Crystal record: As2Os2O7 (Fd-3m)

As2Os2O7 was derived from Bi2Os2O7 (Fd-3m) by replacing Bi by As.

Method
Structure relaxed by r2SCAN in the program VASP. Also run on that structure: the hybrid HSE06 (VASP). Relaxed separately: PBEsol (VASP) and the machine-learned potential SevenNet-0.

Computing times, on virtual CPUs of a shared Intel Xeon server
Method | k-points | One run
r2SCAN (VASP) | 6×6×6 | 66 s on 16 CPUs
PBEsol (VASP) | 6×6×6 | 3 min on 2 CPUs
SCAN (VASP) | 6×6×6 | 7.9 min on 2 CPUs
HSE06 (VASP) | 3×3×3 | 5.6 min on 16 CPUs
SevenNet-0 | n/a | under 1 s on 1 CPU
One run is the wall time to compute the 22-atom cell from scratch, at fixed geometry with those k-points, plus any analysis of its bands, orbitals and charges, which differs between methods.

A machine-learned potential finds that this structure, once disturbed, distorts and gains at least 136 meV per atom. Spin-orbit coupling is left out of the properties listed below, though the crystal holds Os.

Properties
Band gap (eV): r2SCAN gives 0.13, HSE06 gives 0.26, PBEsol gives 0.12
Formation energy (eV/atom): r2SCAN gives −0.857, PBEsol gives −0.928, SevenNet-0 gives −0.823
Volume per atom (Å³): r2SCAN gives 11.21, PBEsol gives 11.09, SevenNet-0 gives 11.82
Bulk modulus (GPa): SevenNet-0 gives 233

The r2SCAN gap is so narrow that the bands may be crossed or inverted.

Stability
At 0 K, SevenNet-0 finds it unstable, with imaginary vibration at the zone centre (down to 286i cm⁻¹).

Structure
{"space_group": "Fd-3m (No. 227, origin choice 1)", "abc_angstrom": [9.956, 9.956, 9.956], "angles": [90, 90, 90], "sites": [["O", "48f", 0, 0, 0.2122], ["O", "8b", 0, 0, 0.5], ["Os", "16c", 0.125, 0.125, 0.125], ["As", "16d", 0.125, 0.125, 0.625]]}

As has 8 O at 2.16 to 2.39 Å; Os has 6 O at 1.96 Å.